Relaxed structures from a DFT study of As on O's site in CeO2 (Fm-3m)

They can include metastable forms and reference structures, such as a clean host or a free molecule. Learned potentials proposed many of the starting structures, and made any amorphous part.

A periodic cell (AsCe20O39, charge -1), relaxed in r2SCAN:
60
Lattice="-2.7188 5.4377 8.1565 8.1565 5.4377 2.7188 -8.1565 5.4377 -2.7188" pbc="T T T"
As -6.799 6.802 -1.361
O -4.026 4.034 -1.328
Ce -2.678 2.668 -0.002
Ce 0.019 5.438 0.007
Ce -2.761 8.105 -0.006
Ce -5.3 5.28 0.132
O -1.36 6.79 1.345
O -4.117 9.485 1.345
O -1.413 9.471 1.321
O -4.025 4.014 1.407
O -1.38 4.111 1.381
O 1.359 4.187 1.355
O -4.063 6.767 1.399
O 1.36 6.801 1.356
O 4.078 6.79 1.367
O 1.358 9.414 1.356
O -6.806 6.823 1.475
Ce 2.699 5.437 2.704
Ce -2.715 5.48 2.743
Ce -5.465 8.176 2.729
Ce 0.01 8.162 2.696
Ce -2.733 10.86 2.688
Ce -0.134 2.88 2.852
O -1.361 6.834 4.036
O -1.348 9.553 4.036
O -1.409 4.148 4.128
O 1.324 4.128 4.127
O -4.078 6.814 4.075
O 1.349 6.809 4.075
O 4.04 6.765 4.077
O 6.678 6.776 4.068
O -9.541 9.489 4.055
O -4.079 9.518 4.076
O 1.384 9.488 4.095
O -6.809 9.552 4.112
O -4.078 12.224 4.075
O -1.403 12.271 4.091
Ce 2.746 8.12 5.431
Ce -2.69 8.176 5.421
Ce 0.002 10.932 5.393
Ce -2.747 13.559 5.44
Ce -0.001 5.495 5.477
Ce -5.425 10.862 5.462
O -1.352 6.824 6.675
O -1.325 9.567 6.74
O 1.411 9.588 6.738
O -4.094 6.767 6.752
O 1.402 6.833 6.778
O -4.041 9.486 6.805
O 4.079 9.519 6.794
O -6.679 12.213 6.801
O -4.04 12.203 6.792
O -1.348 12.248 6.793
O 1.361 12.273 6.833
Ce 0.138 8.322 8.011
Ce 2.715 10.917 8.126
Ce -0.012 13.601 8.173
O 1.379 9.549 9.488
O 4.023 9.451 9.463
Ce 5.298 10.717 10.738

A periodic cell (AsCe20O39, charge +1), relaxed in r2SCAN:
60
Lattice="-2.7188 5.4377 8.1565 8.1565 5.4377 2.7188 -8.1565 5.4377 -2.7188" pbc="T T T"
As -6.432 6.8 -1.356
O -4.01 4.053 -1.287
O -4.593 6.808 -1.34
Ce -2.625 2.659 -0.006
Ce -0.038 5.474 0.005
Ce -2.792 8.153 0.03
Ce -5.329 5.109 0.29
O 1.345 4.182 1.295
O -1.362 6.816 1.344
O -4.114 9.455 1.339
O -1.422 9.489 1.306
O -1.368 4.12 1.372
O -4.046 6.71 1.384
O -6.801 6.771 1.436
O 1.362 6.796 1.36
O 4.084 6.804 1.37
O 1.35 9.427 1.395
O -3.993 3.923 1.473
Ce 2.718 5.436 2.689
Ce 0.002 8.138 2.699
Ce -5.459 8.151 2.724
Ce -2.688 10.851 2.694
Ce -0.076 2.877 2.823
Ce -2.693 5.462 2.756
O -1.342 6.826 4.045
O -1.355 9.562 4.005
O -1.379 4.138 4.12
O 1.347 4.093 4.108
O 4.172 6.719 4.071
O -4.084 6.801 4.066
O 1.408 6.757 4.087
O 6.988 6.8 4.06
O 1.35 9.402 4.144
O -9.515 9.535 4.068
O -4.096 9.51 4.066
O -6.807 9.559 4.11
O -4.066 12.18 4.088
O -1.4 12.298 4.074
Ce -2.711 8.178 5.395
Ce -5.453 10.808 5.424
Ce -0.032 10.987 5.372
Ce -2.768 13.584 5.439
Ce 0.005 5.495 5.465
Ce 2.779 8.048 5.475
O -1.351 6.892 6.687
O -1.374 9.656 6.673
O 1.436 9.655 6.695
O -4.082 6.766 6.758
O 1.406 6.855 6.818
O -4.048 9.485 6.791
O 4.089 9.494 6.834
O -4.309 12.208 6.796
O -1.453 12.3 6.803
O 1.319 12.306 6.822
Ce 0.085 8.491 7.857
Ce -2.792 16.179 8.036
Ce 2.73 10.925 8.139
Ce -0.017 13.6 8.186
O 1.388 9.543 9.46
O 4.053 9.468 9.504

A periodic cell (AsCe20O39, charge +3), relaxed in r2SCAN:
60
Lattice="-2.7188 5.4377 8.1565 8.1565 5.4377 2.7188 -8.1565 5.4377 -2.7188" pbc="T T T"
O -4.224 6.752 -1.333
As -7.148 6.79 -1.076
Ce -2.621 2.671 -0.054
Ce -5.236 5.135 0.044
Ce -0.002 5.46 0.014
Ce -2.809 8.091 0.013
O -6.943 6.738 0.706
O 1.403 9.423 1.323
O -1.41 9.49 1.3
O -0.777 1.321 1.433
O -4.011 3.976 1.373
O -1.427 4.15 1.378
O 1.355 4.195 1.402
O -4.171 6.746 1.414
O -1.401 6.819 1.4
O 1.351 6.808 1.36
O -4.106 9.486 1.37
Ce 2.752 5.47 2.704
Ce 0.024 8.144 2.714
Ce -2.696 10.833 2.735
Ce -2.796 5.547 2.759
Ce -5.394 8.252 2.758
Ce -0.213 3.239 2.962
O 4.322 6.745 4.027
O -9.498 9.409 4.03
O -1.336 9.589 4.043
O -4.084 6.849 4.12
O 1.451 6.819 4.084
O -4.049 9.522 4.084
O 1.402 9.508 4.103
O -6.781 9.572 4.148
O -4.092 12.193 4.059
O -1.408 12.361 4.086
O 1.338 4.163 4.216
O -1.506 4.31 4.215
O -1.31 6.905 4.161
Ce 2.755 8.141 5.447
Ce -0.043 10.877 5.383
Ce -2.785 13.51 5.412
Ce -2.691 8.152 5.479
Ce -5.437 10.86 5.455
Ce 0.028 5.56 5.563
O 1.343 12.278 6.552
O -4.098 6.69 6.815
O 1.387 6.872 6.819
O -6.683 9.408 6.81
O -4.019 9.447 6.816
O -1.325 9.519 6.759
O 4.027 9.524 6.763
O 1.347 9.577 6.781
O -4.156 12.165 6.818
O -1.393 12.178 6.789
O -1.361 6.771 6.958
Ce -2.799 15.979 7.936
Ce 0.081 8.309 8.095
Ce 2.704 10.882 8.1
Ce -0.001 13.542 8.113
O 4.007 9.383 9.429
O 1.357 12.208 9.422
O 1.365 9.521 9.514

A periodic cell (AsCe20O39, atomic moments summing to 0.8 μB), relaxed in r2SCAN:
60
Lattice="-2.7188 5.4377 8.1565 8.1565 5.4377 2.7188 -8.1565 5.4377 -2.7188" pbc="T T T"
As -6.788 6.791 -1.368
O -4.149 6.779 -1.355
O -4.013 4.028 -1.315
Ce -2.641 2.664 -0.004
Ce 0.002 5.442 0.009
Ce -2.792 8.101 -0.007
Ce -5.306 5.239 0.161
O -1.362 6.793 1.34
O -4.115 9.472 1.34
O -1.421 9.467 1.303
O -4.017 3.994 1.41
O -1.376 4.112 1.389
O 1.359 4.179 1.353
O -4.063 6.75 1.397
O 1.36 6.793 1.354
O 4.082 6.794 1.368
O 1.36 9.413 1.355
O -6.807 6.828 1.464
Ce 2.718 5.442 2.7
Ce -2.712 5.478 2.743
Ce -5.459 8.174 2.734
Ce 0.012 8.152 2.69
Ce -2.703 10.851 2.689
Ce -0.117 2.919 2.886
O -1.346 6.84 4.036
O -9.535 9.483 4.049
O -1.345 9.557 4.024
O 1.336 4.139 4.136
O -1.409 4.158 4.135
O -4.077 6.812 4.073
O 1.391 6.808 4.071
O 4.136 6.753 4.074
O 6.874 6.782 4.065
O -4.077 9.518 4.072
O 1.38 9.482 4.099
O -6.811 9.558 4.119
O -4.077 12.207 4.073
O -1.403 12.281 4.083
Ce 2.764 8.106 5.436
Ce -2.697 8.175 5.411
Ce -0.005 10.944 5.388
Ce -2.76 13.546 5.427
Ce 0.005 5.505 5.473
Ce -5.451 10.851 5.454
O -4.091 6.75 6.749
O -1.35 6.83 6.679
O -1.332 9.576 6.729
O 1.408 9.595 6.73
O 1.402 6.843 6.78
O -4.039 9.475 6.805
O 4.078 9.509 6.793
O -4.132 12.191 6.789
O -1.389 12.246 6.793
O 1.346 12.277 6.828
Ce 0.118 8.354 7.983
Ce -2.846 16.118 7.988
Ce 2.712 10.918 8.122
Ce -0.011 13.591 8.174
O 4.02 9.435 9.456
O 1.379 9.549 9.478

A periodic cell (AsCe20O39, charge +2, atomic moments summing to 0.8 μB), relaxed in r2SCAN:
60
Lattice="-2.7188 5.4377 8.1565 8.1565 5.4377 2.7188 -8.1565 5.4377 -2.7188" pbc="T T T"
O -3.984 4.048 -1.298
As -6.469 6.808 -1.314
O -4.686 6.819 -1.323
Ce -2.612 2.644 -0.013
Ce -0.03 5.477 0.005
Ce -2.773 8.156 0.041
Ce -5.301 5.066 0.265
O 1.354 4.169 1.312
O -6.779 6.792 1.274
O -4.109 9.449 1.334
O -1.413 9.489 1.308
O -1.367 4.133 1.372
O -4.035 6.7 1.372
O -1.351 6.824 1.371
O 1.368 6.797 1.361
O 1.372 9.44 1.375
O -3.974 3.909 1.477
Ce 2.727 5.445 2.692
Ce 0.013 8.136 2.711
Ce -5.451 8.156 2.696
Ce -2.682 10.857 2.692
Ce -0.118 2.925 2.829
Ce -2.699 5.48 2.767
O -1.344 9.572 4.005
O 1.335 4.105 4.114
O -1.387 4.156 4.126
O 4.175 6.713 4.057
O -4.078 6.811 4.062
O -1.334 6.843 4.113
O 1.411 6.763 4.096
O 6.986 6.802 4.059
O 1.36 9.406 4.138
O -9.52 9.523 4.064
O -4.078 9.503 4.061
O -6.798 9.559 4.109
O -4.048 12.174 4.086
O -1.385 12.315 4.075
Ce -0.018 10.984 5.339
Ce -2.7 8.178 5.415
Ce -5.417 10.789 5.403
Ce -2.766 13.582 5.444
Ce 0.02 5.498 5.495
Ce 2.784 8.048 5.482
O -1.353 9.651 6.667
O 1.436 9.662 6.691
O 1.321 12.305 6.739
O -4.063 6.751 6.755
O -1.331 6.86 6.832
O 1.425 6.862 6.84
O -4.025 9.475 6.787
O 4.09 9.497 6.837
O -4.315 12.199 6.81
O -1.449 12.287 6.799
Ce 0.093 8.508 7.88
Ce -2.812 16.153 8.038
Ce 2.74 10.928 8.125
Ce -0.012 13.59 8.163
O 1.4 9.543 9.46
O 4.054 9.459 9.509
O 1.374 12.242 9.489

A periodic cell (AsCe20O39, charge +5), relaxed in r2SCAN:
60
Lattice="-2.7188 5.4377 8.1565 8.1565 5.4377 2.7188 -8.1565 5.4377 -2.7188" pbc="T T T"
O -4.182 6.767 -1.369
As -7.067 6.997 -1.135
Ce -2.621 2.687 -0.06
Ce -5.235 5.181 0.016
Ce -0.059 5.451 -0.015
Ce -2.815 8.119 0.02
O -6.914 6.866 0.624
O -3.983 4.018 1.339
O 1.384 9.437 1.334
O -1.41 9.557 1.309
O -0.677 1.447 1.417
O 1.266 3.311 1.422
O 1.352 6.558 1.371
O -4.189 6.771 1.398
O -1.405 6.872 1.371
O -4.129 9.505 1.376
O -1.386 4.196 1.467
Ce 0.027 8.15 2.72
Ce 2.809 5.487 2.764
Ce -2.807 5.599 2.753
Ce -5.423 8.257 2.751
Ce -2.708 10.815 2.764
Ce -0.405 3.172 3.133
O 4.345 6.755 4.033
O -4.095 6.867 4.117
O -1.293 6.914 4.128
O 1.498 6.856 4.056
O -9.523 9.41 4.08
O -4.052 9.516 4.084
O -6.796 9.554 4.12
O -1.329 9.574 4.065
O 1.423 9.562 4.071
O -4.078 12.194 4.072
O -1.429 12.338 4.128
O 1.262 4.187 4.152
O -1.599 4.353 4.318
Ce 2.816 8.164 5.4
Ce -5.43 10.836 5.437
Ce -0.049 10.866 5.403
Ce 0.039 5.567 5.543
Ce -2.675 8.161 5.478
Ce -2.867 13.504 5.49
O 1.318 12.282 6.565
O 1.4 9.582 6.722
O -4.073 6.703 6.818
O 1.448 6.846 6.765
O -6.696 9.425 6.798
O -4.014 9.456 6.832
O -1.285 9.538 6.8
O 4.022 9.531 6.767
O -4.168 12.161 6.836
O -1.434 12.187 6.817
O -1.325 6.779 6.906
Ce 0.23 8.249 7.963
Ce -2.784 16.031 7.953
Ce 2.705 10.913 8.104
Ce -0.007 13.53 8.108
O 3.977 9.418 9.468
O 1.295 9.563 9.48
O 1.365 12.242 9.455

A periodic cell (AsCe20O39, charge +4, atomic moments summing to 0.8 μB), relaxed in r2SCAN:
60
Lattice="-2.7188 5.4377 8.1565 8.1565 5.4377 2.7188 -8.1565 5.4377 -2.7188" pbc="T T T"
O -4.219 6.747 -1.328
As -7.137 6.789 -1.079
Ce -2.627 2.66 -0.059
Ce -0.015 5.448 0.02
Ce -2.807 8.095 0.021
Ce -5.197 5.142 0.067
O -6.934 6.765 0.661
O -1.417 9.518 1.288
O 1.382 9.532 1.335
O -0.723 1.357 1.421
O -3.997 3.971 1.378
O 1.332 4.056 1.416
O -1.429 4.156 1.405
O -4.176 6.744 1.419
O -1.403 6.836 1.407
O 1.348 6.793 1.363
O -4.121 9.485 1.375
Ce 2.75 5.459 2.711
Ce 0.02 8.161 2.719
Ce -2.714 10.825 2.744
Ce -2.796 5.564 2.777
Ce -5.399 8.257 2.775
Ce -0.256 3.239 2.999
O 4.324 6.737 4.022
O -9.515 9.394 4.046
O -1.337 9.588 4.043
O 1.453 6.822 4.08
O -4.09 6.855 4.124
O -4.052 9.522 4.092
O 1.416 9.526 4.104
O -4.093 12.187 4.062
O -1.409 12.366 4.082
O 1.315 4.161 4.218
O -1.528 4.322 4.247
O -1.306 6.917 4.163
O -6.79 9.57 4.155
Ce 2.761 8.134 5.443
Ce -0.062 10.873 5.395
Ce -2.805 13.493 5.421
Ce -2.693 8.157 5.482
Ce -5.44 10.857 5.457
Ce 0.029 5.568 5.572
O 1.327 12.281 6.555
O -4.103 6.682 6.812
O 1.39 6.874 6.821
O -6.69 9.402 6.822
O -4.025 9.443 6.83
O -1.323 9.517 6.765
O 4.015 9.524 6.761
O 1.342 9.575 6.775
O -4.158 12.156 6.828
O -1.402 12.169 6.797
O -1.366 6.762 6.958
Ce -2.823 15.983 7.892
Ce 0.099 8.288 8.073
Ce 2.694 10.887 8.092
Ce -0.01 13.549 8.115
O 3.986 9.375 9.422
O 1.345 12.208 9.421
O 1.346 9.524 9.506

A periodic cell (AsCe20O39, charge +6, atomic moments summing to 0.9 μB), relaxed in r2SCAN:
60
Lattice="-2.7188 5.4377 8.1565 8.1565 5.4377 2.7188 -8.1565 5.4377 -2.7188" pbc="T T T"
O -4.323 6.784 -1.366
As -7.023 7.002 -1.21
Ce -2.631 2.692 -0.065
Ce -0.077 5.483 -0.011
Ce -2.833 8.137 0.04
Ce -5.227 5.16 0.061
O -6.883 6.83 0.54
O -1.438 9.543 1.315
O 1.365 9.528 1.342
O -0.621 1.424 1.366
O 1.296 3.306 1.383
O -3.962 4.003 1.361
O 1.343 6.609 1.373
O -4.176 6.771 1.411
O -1.413 6.874 1.404
O -4.141 9.508 1.386
O -1.36 4.186 1.464
Ce 0.018 8.153 2.744
Ce 2.81 5.511 2.762
Ce -2.797 5.586 2.769
Ce -5.419 8.254 2.765
Ce -2.72 10.807 2.777
Ce -0.382 3.151 3.122
O 4.349 6.751 4.037
O 1.496 6.847 4.064
O -4.092 6.871 4.118
O -9.528 9.409 4.078
O -4.064 9.515 4.101
O 1.412 9.542 4.077
O -6.807 9.564 4.126
O -1.34 9.567 4.068
O -4.081 12.19 4.079
O -1.419 12.33 4.113
O 1.261 4.171 4.154
O -1.289 6.913 4.204
O -1.574 4.337 4.309
Ce 2.823 8.163 5.405
Ce -5.445 10.834 5.433
Ce -0.065 10.867 5.409
Ce -2.693 8.175 5.492
Ce -2.873 13.506 5.477
Ce 0.043 5.549 5.557
O 1.3 12.301 6.561
O 1.423 9.617 6.702
O -4.083 6.711 6.806
O 1.449 6.849 6.761
O -6.702 9.435 6.8
O -4.019 9.467 6.835
O -1.291 9.55 6.788
O 4.036 9.532 6.774
O -4.234 12.165 6.847
O -1.469 12.196 6.811
O -1.32 6.774 7.067
Ce 0.265 8.312 7.934
Ce -2.835 15.996 7.939
Ce 2.706 10.926 8.104
Ce -0.02 13.538 8.105
O 1.357 12.261 9.448
O 3.95 9.399 9.455
O 1.296 9.589 9.49

A periodic cell (AsCe20O39, charge +7), relaxed in r2SCAN:
60
Lattice="-2.7188 5.4377 8.1565 8.1565 5.4377 2.7188 -8.1565 5.4377 -2.7188" pbc="T T T"
O -5.011 6.859 -1.343
Ce -2.62 2.715 -0.085
Ce -0.099 5.498 -0.006
Ce -5.293 5.096 0.142
Ce -2.833 8.152 0.091
O -6.859 6.817 0.428
O -0.448 1.422 1.344
O -1.479 9.511 1.338
As 1.347 1.715 1.361
O 1.35 3.478 1.36
O -3.965 3.965 1.403
O -1.381 4.176 1.415
O 1.351 6.621 1.362
O -4.146 6.741 1.38
O -1.391 6.866 1.446
O -4.157 9.504 1.365
O 1.35 9.527 1.362
Ce 2.799 5.497 2.731
Ce -5.433 8.236 2.719
Ce -2.785 5.556 2.772
Ce 0.018 8.136 2.772
Ce -2.741 10.819 2.764
Ce -0.348 3.098 3.041
O 4.362 6.743 4.013
O -1.373 9.582 4.043
O 1.504 6.798 4.074
O -4.087 6.891 4.08
O -9.533 9.485 4.07
O -4.087 9.523 4.081
O 1.361 9.484 4.09
O -6.8 9.581 4.118
O -4.086 12.183 4.08
O -1.438 12.341 4.087
O 1.255 4.142 4.165
O -1.517 4.312 4.261
O -1.271 6.922 4.354
Ce -0.093 10.939 5.337
Ce 2.849 8.116 5.413
Ce -2.739 8.236 5.441
Ce -5.432 10.822 5.397
Ce 0.078 5.506 5.544
Ce -2.869 13.553 5.47
O 1.255 12.361 6.527
O 1.501 9.751 6.619
O -1.272 9.579 6.716
O -4.029 6.74 6.778
O 1.422 6.902 6.795
O -6.696 9.511 6.823
O -4.016 9.503 6.796
O 4.071 9.528 6.798
O -1.521 12.234 6.805
O -4.379 12.18 6.868
O -1.32 6.82 7.731
Ce 0.333 8.536 7.838
Ce -2.882 15.968 8.018
Ce 2.768 10.99 8.105
Ce -0.037 13.574 8.108
O 1.374 12.303 9.433
O 3.946 9.402 9.475
O 1.363 9.614 9.467

A periodic cell (AsCe20O39, atomic moments summing to 0.8 μB), relaxed in r2SCAN:
60
Lattice="-2.7188 5.4377 8.1565 8.1565 5.4377 2.7188 -8.1565 5.4377 -2.7188" pbc="T T T"
As -6.661 6.786 -1.351
O -4.053 4.024 -1.294
O -4.269 6.781 -1.341
Ce -2.677 2.656 0.004
Ce -0.049 5.45 0.017
Ce -2.836 8.108 0.01
Ce -5.342 5.192 0.221
O 1.313 4.177 1.335
O -4.155 9.463 1.349
O -1.463 9.47 1.322
O -4.04 3.962 1.449
O -1.41 4.106 1.391
O -4.095 6.73 1.417
O -1.4 6.791 1.353
O 1.323 6.792 1.365
O 4.043 6.79 1.38
O 1.312 9.41 1.385
O -6.847 6.796 1.471
Ce 2.674 5.43 2.706
Ce -0.031 8.143 2.704
Ce -5.497 8.165 2.742
Ce -2.744 10.846 2.704
Ce -2.738 5.468 2.763
Ce -0.138 2.875 2.854
O -1.388 9.554 4.029
O -1.429 4.136 4.134
O 1.298 4.107 4.13
O 4.095 6.736 4.084
O -4.115 6.807 4.087
O -1.384 6.828 4.05
O 1.353 6.779 4.082
O 6.84 6.78 4.076
O 1.335 9.444 4.126
O -9.569 9.504 4.069
O -4.125 9.514 4.083
O -6.85 9.558 4.127
O -4.115 12.201 4.089
O -1.442 12.279 4.091
Ce -2.741 8.177 5.419
Ce -0.051 10.955 5.394
Ce -2.799 13.561 5.445
Ce -0.035 5.492 5.479
Ce 2.729 8.08 5.458
Ce -5.501 10.848 5.465
O -1.395 6.852 6.686
O -1.381 9.604 6.717
O 1.389 9.619 6.726
O -4.125 6.759 6.768
O 1.364 6.845 6.789
O -4.083 9.482 6.812
O 4.049 9.503 6.822
O -4.21 12.201 6.802
O -1.443 12.267 6.806
O 1.304 12.288 6.84
Ce 0.082 8.4 7.944
Ce -2.864 16.153 8.038
Ce 2.686 10.921 8.141
Ce -0.052 13.594 8.189
O 3.998 9.454 9.49
O 1.348 9.551 9.48

A periodic cell (AsCe39O77, charge -1), relaxed in r2SCAN:
117
Lattice="-8.1565 5.4377 8.1565 -8.1565 -8.1565 5.4377 8.1565 5.4377 8.1565" pbc="T T T"
O -1.408 -1.401 1.324
Ce -2.723 0.023 2.708
O -4.007 -4.007 4.012
O -4.062 -1.327 4.069
O -1.33 -1.329 4.058
O -4.097 1.383 4.09
O -1.408 1.402 4.128
O 1.358 1.359 4.203
Ce -5.281 -5.286 5.287
Ce -2.673 -2.668 5.425
Ce -5.431 0.008 5.438
Ce 0.016 0.022 5.44
Ce 2.699 2.706 5.437
Ce -2.765 2.731 5.489
As -6.797 -6.796 6.797
O -6.798 -3.953 6.798
O -4.031 -4.028 6.755
O -6.788 -1.314 6.794
O -4.065 -1.334 6.784
O -1.353 -1.344 6.785
O -6.799 1.362 6.79
O -4.086 1.372 6.813
O -1.373 1.372 6.823
O 1.351 1.362 6.843
O -6.836 4.043 6.755
O -4.107 4.097 6.827
O -1.376 4.088 6.83
O 1.337 4.081 6.814
O 4.047 4.067 6.78
Ce -5.454 -2.716 8.134
Ce -8.14 0 8.156
Ce -2.719 0 8.157
Ce -5.454 2.716 8.179
Ce -0.007 2.719 8.163
Ce -2.714 5.447 8.179
Ce -8.311 -5.291 8.306
O -4.106 -4.098 9.484
O -6.799 -1.362 9.521
O -4.086 -1.373 9.502
O -1.373 -1.373 9.489
O -9.513 -1.344 9.519
O -6.789 1.314 9.519
O -4.065 1.333 9.529
O -1.352 1.344 9.529
O -9.511 1.35 9.499
O 1.363 1.366 9.518
O -6.799 3.954 9.513
O -1.341 4.066 9.539
O 1.358 4.084 9.515
O 4.059 4.084 9.496
O -9.586 -4.015 9.586
O -6.837 -4.042 9.558
O -4.032 4.027 9.557
Ce -2.765 -2.732 10.825
Ce -10.832 0.005 10.842
Ce 2.716 2.76 10.843
Ce -8.153 -2.686 10.916
Ce -5.431 -0.008 10.875
Ce 0.017 -0.023 10.873
Ce -8.137 2.718 10.863
Ce -2.672 2.668 10.888
Ce 0.007 5.432 10.873
Ce -5.282 5.287 11.022
O -6.795 -1.358 12.24
O -4.095 -1.383 12.223
O -1.407 -1.401 12.185
O -12.186 -1.325 12.194
O -9.495 -1.341 12.239
O -6.774 1.342 12.238
O -4.063 1.327 12.245
O -9.485 1.376 12.224
O 1.398 1.403 12.199
O -1.329 4.062 12.246
O 1.382 4.097 12.231
O -1.34 6.779 12.23
O 1.36 6.797 12.23
O -1.331 1.329 12.254
O -6.758 4.035 12.271
O -4.008 4.007 12.298
O -4.031 6.761 12.275
Ce -5.444 -2.716 13.588
Ce -8.149 0.006 13.597
Ce -2.723 -0.023 13.604
Ce -5.441 2.678 13.627
Ce 0.019 2.72 13.606
Ce -2.676 5.432 13.627
Ce 0.004 8.124 13.554
O -9.498 1.372 14.93
O -1.429 9.451 14.883
O -12.108 -1.361 14.954
O -9.469 -1.359 14.954
O -6.797 -1.359 14.953
O -4.124 -1.359 14.954
O -1.485 -1.361 14.952
O -6.799 1.354 14.955
O -4.097 1.355 14.972
O -1.408 1.399 14.989
O -6.795 4.071 14.95
O -4.081 4.075 14.969
O -1.355 4.086 14.969
O -4.082 6.781 14.961
O -1.356 6.781 14.95
Ce -0.156 10.727 16.164
Ce -10.871 -0.011 16.29
Ce -5.444 -0.002 16.319
Ce -8.162 2.718 16.306
Ce -2.762 2.752 16.318
Ce -5.454 5.437 16.313
Ce -2.762 8.123 16.307
O -9.532 1.35 17.641
O -6.806 4.075 17.628
O -6.819 1.356 17.655
O -4.109 1.371 17.689
O -4.081 4.093 17.664
O -4.081 6.8 17.656
Ce -5.457 2.731 19.031
O -6.794 4.081 20.267

A periodic cell (AsCe39O77, charge +1), relaxed in r2SCAN:
117
Lattice="-8.1565 5.4377 8.1565 -8.1565 -8.1565 5.4377 8.1565 5.4377 8.1565" pbc="T T T"
O -1.397 -1.384 1.323
Ce -2.687 0.021 2.711
O -3.997 -3.928 3.935
O -4.054 -1.285 4.048
O -1.334 -1.33 4.054
O -4.085 1.392 4.081
O -1.397 1.401 4.105
O 1.355 1.295 4.167
Ce -5.328 -5.117 5.122
Ce -2.666 -2.653 5.423
Ce -5.431 0.022 5.422
Ce 2.703 2.69 5.431
Ce 0.001 0.014 5.467
Ce -2.753 2.725 5.467
O -6.803 -3.968 6.728
O -4.027 -4.04 6.71
O -9.355 -6.794 6.793
As -6.43 -6.798 6.792
O -6.786 -1.314 6.782
O -4.07 -1.338 6.776
O -1.359 -1.344 6.789
O -6.794 1.382 6.798
O -4.088 1.383 6.812
O -1.374 1.371 6.811
O 1.354 1.363 6.81
O -6.814 4.079 6.793
O -4.105 4.113 6.841
O -1.397 4.094 6.817
O 1.342 4.072 6.78
O 4.05 4.063 6.76
Ce -5.452 -2.707 8.116
Ce -0.007 2.724 8.145
Ce -2.745 5.407 8.132
Ce -8.132 0.001 8.153
Ce -2.73 0.004 8.153
Ce -5.451 2.71 8.189
Ce -8.255 -5.309 8.274
O -6.814 -4.075 9.514
O -4.108 -4.11 9.463
O -6.793 -1.38 9.507
O -4.087 -1.379 9.493
O -1.374 -1.367 9.497
O -9.506 -1.35 9.513
O -6.786 1.316 9.523
O -4.071 1.343 9.53
O -1.358 1.348 9.519
O -9.504 1.351 9.5
O 1.359 1.381 9.474
O -1.344 4.073 9.51
O 1.353 4.11 9.481
O 4.07 4.11 9.472
O -9.553 -4.04 9.559
O -6.804 3.968 9.575
O -4.027 4.048 9.597
Ce -2.757 -2.723 10.841
Ce -10.826 0.004 10.819
Ce 0.001 -0.011 10.841
Ce 2.715 2.828 10.773
Ce -8.149 -2.697 10.897
Ce -5.431 -0.019 10.883
Ce -8.153 2.687 10.87
Ce -2.666 2.656 10.881
Ce -0.025 5.442 10.869
Ce -5.33 5.125 11.181
O 1.364 1.489 12.117
O -9.495 -1.366 12.234
O -6.796 -1.377 12.234
O -4.087 -1.389 12.226
O -1.398 -1.397 12.202
O -12.178 -1.277 12.22
O -9.491 1.36 12.233
O -1.336 4.08 12.228
O 1.37 4.142 12.205
O -4.023 6.718 12.245
O -1.338 6.806 12.224
O 1.36 6.816 12.227
O -6.785 1.299 12.256
O -4.054 1.289 12.258
O -1.335 1.334 12.251
O -6.791 3.955 12.345
O -3.998 3.933 12.368
Ce -5.44 -2.707 13.563
Ce -8.181 -0.004 13.591
Ce -2.687 -0.017 13.595
Ce 0.003 2.754 13.592
Ce -2.668 5.439 13.641
Ce 0.007 8.136 13.562
Ce -5.44 2.613 13.691
O -6.853 -1.359 14.95
O -4.077 6.787 14.931
O -1.35 6.79 14.949
O -1.395 9.48 14.901
O -12.744 -1.355 14.951
O -9.724 -1.359 14.95
O -4.035 -1.358 14.95
O -6.803 1.329 14.981
O -4.085 1.331 14.991
O -9.499 1.366 14.951
O -1.397 1.389 14.983
O -6.796 4.061 14.987
O -4.074 4.065 15.003
O -1.348 4.089 14.96
Ce -0.1 10.75 16.188
Ce -10.904 0.033 16.327
Ce -5.439 -0.011 16.337
Ce -8.163 2.718 16.319
Ce -2.745 2.741 16.325
Ce -5.445 5.44 16.31
Ce -2.745 8.14 16.293
O -9.556 1.348 17.646
O -4.074 6.815 17.615
O -6.813 1.367 17.682
O -4.104 1.378 17.704
O -6.801 4.08 17.654
O -4.077 4.092 17.688
Ce -5.453 2.751 19.032
O -6.801 4.149 20.293
